TiNbCoRu (Imma)

This crystal was built from TaNbRu2 (P4/mmm; itself made from TaRu by substitution) by replacing Ta by Ti, then replacing 50% of the Ru by Co in an ordered pattern.

How was it computed?
VASP relaxed the cell in PBEsol, with PBE PAW potentials (Ti_sv, Co, Nb_sv, Ru_pv), a 450 eV cutoff, Gaussian smearing of 0.1 eV. That geometry also served for r2SCAN (Quantum ESPRESSO). A copy was also relaxed with the machine-learned potential MACE-MPA-0.

Computing times, on virtual CPUs of a shared server
Method | k-points | One run
PBEsol (VASP) | 9×9×9 | not given
r2SCAN (Quantum ESPRESSO) | 9×9×9 | 19 min on 16 CPUs
MACE-MPA-0 | n/a | under 1 s on 1 CPU
One run is the wall time to compute the 8-atom cell from scratch, at fixed geometry with those k-points, plus any analysis of its bands, orbitals and charges, which differs between methods.

Bulk TiNbCoRu was computed with parallel spins. At its relaxed geometry under PBEsol, one antiparallel start ends about 30 meV per magnetic atom higher, and no other order was tried.

Where are the atoms?
The crystal is orthorhombic (Imma). Its primitive cell in extended XYZ format, in Å:
8
Lattice="4.3162 0.0029 3.0525 0.0029 4.3162 3.0525 -0.0029 -4.3162 3.0525" pbc="T T T"
Nb 2.157 -2.157 4.579
Nb 2.16 2.16 4.579
Co -0.001 -2.158 3.053
Co 2.158 0.001 6.105
Ru 0.001 2.158 3.053
Ru 2.158 0.001 3.053
Ti 0 0 1.526
Ti 0 0 4.579

What is known of its stability?
At 0 K, MACE-MPA-0 finds it unstable, with imaginary vibration at the zone centre (down to 61i cm⁻¹). Its PBEsol energy of mixing from TiNbRu2 and TiNbCo2 in the P4/mmm structure is +4 meV/atom.

What does the calculation predict?
Method | Formation energy (eV/atom) | Spin moment per atom (μB) | Volume per atom (Å³) | Bulk modulus (GPa)
PBEsol | −0.326 | 0.38 | 14.22 | n/a
MACE-MPA-0 | −0.315 | n/a | 14.69 | 196
r2SCAN | n/a | 0.44 | n/a | n/a

It has no band gap in PBEsol, and the states at the Fermi level are mainly Co d, Ti d and Nb d.